Relaxed structures: La2CuZn4Al3

One point defect at a time was put into La2CuZn4Al3: Zn vacancy (site 2 of 3); Zn vacancy (site 3 of 3); Al-on-La antisite. The perfect cell has 30 atoms. Its lattice was held, and the atoms relaxed.

La2CuZn4Al3 (P-4m2), relaxed in PBEsol:
{"group": "P-4m2", "cell": {"a": 4.303, "c": 10.283}, "sites": [["Al", "1b", 0.5, 0.5, 0], ["Al", "2g", 0, 0.5, 0.3654], ["Cu", "1a", 0, 0, 0], ["La", "2g", 0, 0.5, 0.7539], ["Zn", "1c", 0.5, 0.5, 0.5], ["Zn", "1d", 0, 0, 0.5], ["Zn", "2g", 0, 0.5, 0.1243]]}

A neutral Zn vacancy (site 2 of 3) in La2CuZn4Al3 (P-4m2), 30-atom cell, relaxed in r2SCAN:
{"group": "C222", "cell": {"a": 6.143, "b": 18.429, "c": 10.367}, "sites": [["Al", "2b", 0, 0.5, 0], ["Al", "4g", 0, 0.1526, 0], ["Al", "4k", 0.25, 0.25, 0.3518], ["Al", "8l", 0.2343, 0.083, 0.6125], ["Cu", "2a", 0, 0, 0], ["Cu", "4g", 0, 0.3479, 0], ["La", "4k", 0.25, 0.25, 0.7679], ["La", "8l", 0.2408, 0.4164, 0.258], ["Zn", "2c", 0, 0.5, 0.5], ["Zn", "4h", 0, 0.1759, 0.5], ["Zn", "4h", 0, 0.325, 0.5], ["Zn", "4k", 0.25, 0.25, 0.1033], ["Zn", "8l", 0.2411, 0.077, 0.8582]]}

A neutral Zn vacancy (site 2 of 3) in La2CuZn4Al3 (P-4m2), 30-atom cell, relaxed in PBEsol:
{"group": "C222", "cell": {"a": 6.086, "b": 18.257, "c": 10.283}, "sites": [["Al", "2b", 0, 0.5, 0], ["Al", "4g", 0, 0.1508, 0], ["Al", "4k", 0.25, 0.25, 0.3505], ["Al", "8l", 0.1931, 0.0697, 0.5999], ["Cu", "2a", 0, 0, 0], ["Cu", "4g", 0, 0.3491, 0], ["La", "4k", 0.25, 0.25, 0.7713], ["La", "8l", 0.2291, 0.414, 0.2543], ["Zn", "2c", 0, 0.5, 0.5], ["Zn", "4h", 0, 0.1783, 0.5], ["Zn", "4h", 0, 0.3307, 0.5], ["Zn", "4k", 0.25, 0.25, 0.1014], ["Zn", "8l", 0.2356, 0.0755, 0.8525]]}

A neutral Zn vacancy (site 3 of 3) in La2CuZn4Al3 (P-4m2), 30-atom cell, relaxed in r2SCAN:
29
Lattice="4.3439 4.3439 0 -4.3439 8.6877 0 0 0 10.367" pbc="T T T"
Cu 0 8.688 0.011
Zn 2.172 4.344 1.16
Zn 2.169 8.635 1.238
Zn -2.169 8.74 1.238
La 0.003 6.515 2.477
La -0.003 10.86 2.477
La 0 2.172 2.689
Al 2.172 4.344 3.768
Al -2.156 8.679 3.782
Al 2.156 8.696 3.782
Zn -0.006 4.36 5.203
Zn -2.172 6.516 5.205
Zn 2.159 6.522 5.196
Zn 0 8.688 5.212
Zn -2.159 10.854 5.196
Zn 0.006 13.015 5.203
Al 0 2.172 6.631
Al 0.012 6.518 6.64
Al -0.012 10.857 6.64
La 2.172 4.344 7.778
La -2.157 8.659 7.823
La 2.157 8.716 7.823
Zn 0.173 6.451 9.233
Zn -0.173 10.925 9.233
Al 1.699 2.178 10.238
Al 2.645 6.51 10.238
Cu 0.036 0.205 10.346
Cu -0.036 4.139 10.346
Al -2.172 6.516 10.355

A neutral Zn vacancy (site 3 of 3) in La2CuZn4Al3 (P-4m2), 30-atom cell, relaxed in PBEsol:
29
Lattice="4.3031 4.3031 0 -4.3031 8.6062 0 0 0 10.2829" pbc="T T T"
Cu 0 8.606 0.009
Zn 2.152 4.303 1.112
Zn 2.167 8.53 1.213
Zn -2.167 8.683 1.213
La -0.008 6.466 2.456
La 0.008 10.746 2.456
La 0 2.152 2.563
Al -2.129 4.277 3.749
Al -2.174 8.633 3.749
Al 2.152 4.303 3.79
Zn -2.152 6.455 5.113
Zn 0 8.606 5.111
Zn 0.015 0.221 5.27
Zn 1.937 2.137 5.253
Zn -0.015 4.082 5.27
Zn 2.366 6.47 5.253
Al 0.072 6.399 6.48
Al -0.072 10.814 6.48
Al 0 2.152 7.253
La 2.152 4.303 7.733
La -2.063 8.503 7.737
La 2.063 8.71 7.737
Zn 0.174 6.406 9.101
Zn -0.174 10.807 9.101
Al 1.595 2.141 9.995
Al 2.708 6.465 9.995
Cu 0.035 0.157 10.171
Cu -0.035 4.146 10.171
Al -2.152 6.455 10.268

A neutral Al-on-La antisite in La2CuZn4Al3 (P-4m2), 30-atom cell, relaxed in r2SCAN:
30
Lattice="4.3439 4.3439 0 -4.3439 8.6877 0 0 0 10.367" pbc="T T T"
Cu 0.31 4.309 0.045
Cu 4.209 4.259 0.027
Cu -0.141 8.91 0.037
Al -2.424 6.667 0.088
Zn -2.119 4.264 1.068
Al 0.006 2.151 1.428
Zn -2.314 8.852 1.392
Zn 2.279 4.337 1.607
La -0.03 6.514 2.486
La -0.013 10.857 2.765
Al -2.027 4.178 3.614
Al -2.086 8.592 3.922
Al 2.119 4.364 4.04
Zn 0.069 0.104 5.249
Zn 2.056 2.089 5.242
Zn -2.075 6.306 5.163
Zn 0.193 8.579 5.168
Zn -0.113 4.44 5.295
Zn 2.062 6.604 5.29
Al 0.031 10.821 6.418
Al -0.084 2.245 6.618
Al -0.058 6.561 6.762
La 2.177 4.317 7.661
La -2.201 8.725 7.808
La 2.159 8.687 7.991
Zn -0.009 10.914 8.884
Zn 0.035 2.138 9.098
Zn -0.148 6.581 9.293
Al 2.121 6.224 10.298
Al 2.338 2.337 10.366

A neutral Al-on-La antisite in La2CuZn4Al3 (P-4m2), 30-atom cell, relaxed in PBEsol:
30
Lattice="4.3031 4.3031 0 -4.3031 8.6062 0 0 0 10.2829" pbc="T T T"
Cu 4.222 4.229 0.03
Cu 0.248 4.289 0.028
Cu -0.283 8.791 0.037
Al -1.978 10.843 0
Al -2.387 6.757 0.082
Zn 2.105 8.631 0.984
Zn 2.257 4.272 1.518
Al -0.012 2.227 1.603
Zn -2.351 8.821 1.552
La -0.037 6.456 2.43
La 0.015 10.721 2.752
Al -1.888 4.012 3.471
Al 2.094 4.317 3.93
Al -2.004 8.436 4.026
Zn -2.043 6.099 5.091
Zn 0.332 8.483 5.096
Zn 0.024 0.151 5.194
Zn 1.986 2.104 5.19
Zn -0.074 4.377 5.248
Zn 2.06 6.497 5.241
Al 0.027 10.726 6.313
Al -0.104 2.24 6.62
Al -0.062 6.501 6.688
La 2.155 4.276 7.649
La -2.187 8.652 7.674
La 2.13 8.617 7.946
Zn 0.004 10.799 8.786
Zn 0.05 2.113 9.07
Zn -0.148 6.529 9.194
Al 2.114 6.218 10.219
